Relaxed structures: In3GaSe2S2

Biaxial strain was applied to In3GaSe2S2 in the (0001) plane. Positive strain is tensile. The atoms and the rest of the lattice relaxed, so that the only stress is the imposed one.

In3GaSe2S2 (P3m1), -1.5% biaxial strain in the (0001) plane, relaxed in PBE+D3(BJ) (VASP):
{"group": "P3m1", "cell": {"a": 3.827, "c": 16.456}, "sites": [["Ga", "1b", "1/3", "2/3", 0.3344], ["In", "1b", "1/3", "2/3", 0.1753], ["In", "1c", "2/3", "1/3", 0.664], ["In", "1c", "2/3", "1/3", 0.8338], ["S", "1b", "1/3", "2/3", 0.5899], ["S", "1b", "1/3", "2/3", 0.9076], ["Se", "1c", "2/3", "1/3", 0.0902], ["Se", "1c", "2/3", "1/3", 0.4049]]}

In3GaSe2S2 (P3m1), -4.5% biaxial strain in the (0001) plane, relaxed in PBE+D3(BJ) (VASP):
{"group": "P3m1", "cell": {"a": 3.71, "c": 16.724}, "sites": [["Ga", "1b", "1/3", "2/3", 0.3332], ["In", "1b", "1/3", "2/3", 0.177], ["In", "1c", "2/3", "1/3", 0.6655], ["In", "1c", "2/3", "1/3", 0.8321], ["S", "1b", "1/3", "2/3", 0.5885], ["S", "1b", "1/3", "2/3", 0.9088], ["Se", "1c", "2/3", "1/3", 0.0893], ["Se", "1c", "2/3", "1/3", 0.4056]]}

In3GaSe2S2 (P3m1), -4.5% biaxial strain in the (0001) plane, other dimensions held, relaxed in PBE+D3(BJ) (VASP):
{"group": "P3m1", "cell": {"a": 3.71, "c": 16.308}, "sites": [["Ga", "1b", "1/3", "2/3", 0.3348], ["In", "1b", "1/3", "2/3", 0.1756], ["In", "1c", "2/3", "1/3", 0.6639], ["In", "1c", "2/3", "1/3", 0.8337], ["S", "1b", "1/3", "2/3", 0.5855], ["S", "1b", "1/3", "2/3", 0.9118], ["Se", "1c", "2/3", "1/3", 0.0862], ["Se", "1c", "2/3", "1/3", 0.4084]]}
